Relaxed structures: Ga2PAs

A uniaxial stress strained Ga2PAs along [0001]. Positive strain is tensile. Indices refer to the conventional cell of the ordered crystal (R3m). On the cubic axes of the simpler crystal in which P and As aren't told apart, [0001] is of the type <111>. The atoms and the rest of the lattice relaxed, so that the only stress is the imposed one.

Ga2PAs (R3m), +0.8% uniaxial strain along [0001], relaxed in PBE (VASP):
{"group": "R3m", "cell": {"a": 3.972, "c": 19.647}, "sites": [["As", "3a", 0, 0, 0.1247], ["Ga", "3a", 0, 0, 0.5029], ["Ga", "3a", 0, 0, 0.9976], ["P", "3a", 0, 0, 0.6248]]}

Ga2PAs (R3m), +1.6% uniaxial strain along [0001], relaxed in PBE (VASP):
{"group": "R3m", "cell": {"a": 3.967, "c": 19.803}, "sites": [["As", "3a", 0, 0, 0.1245], ["Ga", "3a", 0, 0, 0.5031], ["Ga", "3a", 0, 0, 0.9978], ["P", "3a", 0, 0, 0.6247]]}

Ga2PAs (R3m), +2.4% uniaxial strain along [0001], relaxed in PBE (VASP):
{"group": "R3m", "cell": {"a": 3.962, "c": 19.959}, "sites": [["As", "3a", 0, 0, 0.8756], ["Ga", "3a", 0, 0, 0.0021], ["Ga", "3a", 0, 0, 0.4968], ["P", "3a", 0, 0, 0.3755]]}

Ga2PAs (R3m), +2.4% uniaxial strain along [0001], other dimensions held, relaxed in PBE (VASP):
{"group": "R3m", "cell": {"a": 3.977, "c": 19.959}, "sites": [["As", "3a", 0, 0, 0.1245], ["Ga", "3a", 0, 0, 0.5031], ["Ga", "3a", 0, 0, 0.9978], ["P", "3a", 0, 0, 0.6245]]}
